Computed properties of LaScHf2O7 (C2)

This crystal was built from YScHf2O7 (C2; itself made from Y2Si2O7 by substitution) by replacing Y by La.

Quantum ESPRESSO relaxed the cell in PBEsol, with GBRV 1.5 ultrasoft PBEsol pseudopotentials, cutoffs of 45 Ry for the orbitals and 360 Ry for the density, and Gaussian smearing of 0.02 eV. That geometry also served for r2SCAN (VASP) and RPBE (VASP). A copy was also relaxed with the machine-learned potential MACE-MPA-0+D3(BJ).

Computing times, on virtual CPUs of a shared server
Method | k-points | One run
PBEsol (Quantum ESPRESSO) | 5×5×5 | 3.5 min on 6 CPUs
RPBE (VASP) | 5×5×5 | not given
r2SCAN (VASP) | 5×5×5 | not given
MACE-MPA-0+D3(BJ) | n/a | under 1 s on 1 CPU
One run is the wall time to compute the 11-atom cell from scratch, at fixed geometry with those k-points, plus any analysis of its bands, orbitals and charges, which differs between methods.

Property | Method and value
Band gap (eV) | PBEsol gives 4.08, r2SCAN gives 4.66, RPBE gives 4.44
Formation energy (eV/atom) | PBEsol gives −3.497, MACE-MPA-0+D3(BJ) gives −3.648
Volume per atom (Å³) | PBEsol gives 15.52, MACE-MPA-0+D3(BJ) gives 15.55
Harmonic-mean electron mass (m_e) | RPBE gives 0.565
Harmonic-mean hole mass (m_e) | RPBE gives 1.67

In PBEsol the gap is indirect; the valence edge is mainly O p.

At 0 K, MACE-MPA-0+D3(BJ) finds it unstable against strain.

The crystal is monoclinic (C2). Its primitive cell in POSCAR format:
LaScHf2O7
1.0
3.4592 -4.5552 0.0936
3.4592 4.5552 0.0936
-0.8265 0 5.3946
O Sc La Hf
7 1 1 2
Direct
0.0199 0.377 0.2113
0.623 0.9801 0.7887
0.9051 0.5589 0.7969
0.4411 0.0949 0.2031
0.051 0.949 0.5
0.4348 0.4498 0.7312
0.5502 0.5652 0.2688
0.6906 0.3094 0
0.2861 0.7139 0
0.7398 0.7416 0.5878
0.2584 0.2602 0.4122

La has 6 O at 2.28 to 2.53 Å; Hf has 5 O at 1.96 to 2.30 Å; Sc has 6 O at 2.06 to 2.33 Å.